Monoclinic Cu2HgSiSeTe3 from first principles

This crystal was built from Cu2HgSiSeTe3 (Cm) by rearranging the Si and Cu atoms into a pattern of space group Cc.

Method
Structure relaxed by r2SCAN in the program VASP. Relaxed separately: PBEsol (GPAW) and the machine-learned potential PET-MAD-S 1.6.

Computing times, on virtual CPUs of a shared Intel Xeon server
Method | k-points | One run
r2SCAN (VASP) | 4×4×4 | not given
r2SCAN (GPAW) | 4×4×4 | 6.5 min on 8 CPUs
PBEsol (GPAW) | 4×4×4 | 2.8 min on 8 CPUs
r2SCAN-L (VASP) | 4×4×4 | not given
HSE06 (VASP) | 4×4×4 | not given
PET-MAD-S 1.6 | n/a | under 1 s on 1 CPU
One run is the wall time to compute the 16-atom cell from scratch, at fixed geometry with those k-points, plus any analysis of its bands, orbitals and charges, which differs between methods. HSE06 (VASP) takes its exact exchange from every second k-point along each axis.

The density of states is a broadened average over interpolated bands, and can be 20% or more from the value at the Fermi level itself.

Structure
The crystal is monoclinic (Cc). Its primitive cell in fractional coordinates:
a, b, c = 7.326, 7.326, 8.583 Å; α, β, γ = 90.16°, 90.16°, 69.91°
Cu 0.2535 0.2259 0.2371
Cu 0.7259 0.7535 0.7371
Cu 0.7664 0.2261 0.0017
Cu 0.7261 0.2664 0.5017
Si 0.2615 0.7446 0.4991
Si 0.2446 0.7615 0.9991
Se 0.122 0.1005 0.0163
Se 0.6005 0.622 0.5163
Te 0.1087 0.1178 0.4777
Te 0.6178 0.6087 0.9777
Te 0.6695 0.1119 0.7489
Te 0.1335 0.6127 0.2476
Te 0.1127 0.6335 0.7476
Te 0.6119 0.1695 0.2489
Hg 0.2848 0.1889 0.752
Hg 0.6889 0.7848 0.252

Properties
Method | Formation energy (eV/atom) | Volume per atom (Å³) | Bulk modulus (GPa) | Density of states within 0.4 eV of E_F (states/eV per atom)
r2SCAN | −0.099 | 27.04 | n/a | 0.29
PBEsol | −0.051 | 26.30 | n/a | 0.33
PET-MAD-S 1.6 | −0.104 | 27.00 | 49 | n/a

It has no band gap in r2SCAN, and the states at the Fermi level are mainly Cu d and Te p.

Stability
At 0 K, PET-MAD-S 1.6 finds no imaginary vibration at the zone centre. In r2SCAN another ordering, of space group Cm, lies 95 meV/atom lower.